Computed properties of Mg4ZnSTe4 (P1)

This crystal was modelled from Zn5SSe4 (I-4; itself made from ZnSe by substitution) by replacing 80% of the Zn by Mg in an ordered pattern, then replacing Se by Te.

Method
VASP relaxed the cell in r2SCAN, with PBE PAW potentials (Mg, S, Zn, Te), a 450 eV cutoff, Gaussian smearing of 0.02 eV. A copy was also relaxed with the hybrid HSE06 (VASP) and PBEsol (VASP).

Computing times, on virtual CPUs of a shared Intel Xeon server
Method | k-points | One run
r2SCAN (VASP) | 5×5×4 | 4.3 min on 8 CPUs
PBEsol (VASP) | 5×5×4 | 5 min on 1 CPU
r2SCAN+rVV10 (VASP) | 5×5×4 | 5.6 min on 16 CPUs
HSE06 (VASP) | 2×2×2 | 7 min on 1 CPU
SCAN0 (VASP) | 3×3×2 | 2.4 min on 8 CPUs
One run is the wall time to compute the 10-atom cell from scratch, at fixed geometry with those k-points, plus any analysis of its bands, orbitals and charges, which differs between methods. Semilocal runs correct the energies, forces and stresses of HSE06 (VASP) for a coarse k-mesh, and a single run's time leaves them out.

Spin-orbit coupling is left out of the properties listed below, though the crystal holds Te. The formation energy's elemental references include the S8 molecule. Optical values are for the mean permittivity over polarisations, from direct transitions, broadened by 0.1 eV or more, and lack excitons, local fields and phonons. They have a k-mesh of their own (8×8×6), which can leave them a few per cent off. For HSE06 they come from its own bands, often on a coarser mesh. The onset of absorption is not the band gap. In tests on known crystals, it was typically 23% too low in PBEsol and 8% too low in r2SCAN, but 9% too high with the hybrid HSE06. The HSE06 k-mesh is coarse, which can put its gap about 0.1 eV off.

Structure
The crystal is triclinic (P1). Its primitive cell in extended XYZ format, in Å:
10
Lattice="1.2866 2.8596 -6.9408 1.2367 2.8353 6.9218 5.1118 -5.7075 0.0104" pbc="T T T"
S 3.794 -0.048 -3.535
Mg 4.849 -2.368 2.791
Mg 2.649 2.039 -2.849
Mg 3.822 -1.546 -1.557
Mg 0.023 0.005 0.027
Zn 3.904 1.807 1.518
Te 5.088 -3.966 -2.122
Te 3.838 3.332 -0.659
Te 5.016 -0.478 0.738
Te 1.388 1.171 2.143

Properties
Method | Band gap (eV) | Formation energy (eV/atom) | Volume per atom (Å³) | Onset of strong absorption (10 per μm), in eV
r2SCAN | 2.78 | −1.041 | 30.16 | 3.59
HSE06 | 3.04 | −1.018 | 30.22 | 3.99
PBEsol | 2.09 | −0.823 | 29.81 | 3.09

In r2SCAN the gap is direct; the valence edge is mainly Te p; the conduction edge is mainly Te s and Mg s. SCAN0 typically makes a semiconductor's gap 0.7 eV too wide. The hybrid SCAN0 in the program VASP disagrees on the band gap, giving 3.95 eV.

Stability
At 0 K, the machine-learned potential SevenNet-l3i5 finds no imaginary vibration in a supercell of 80 atoms.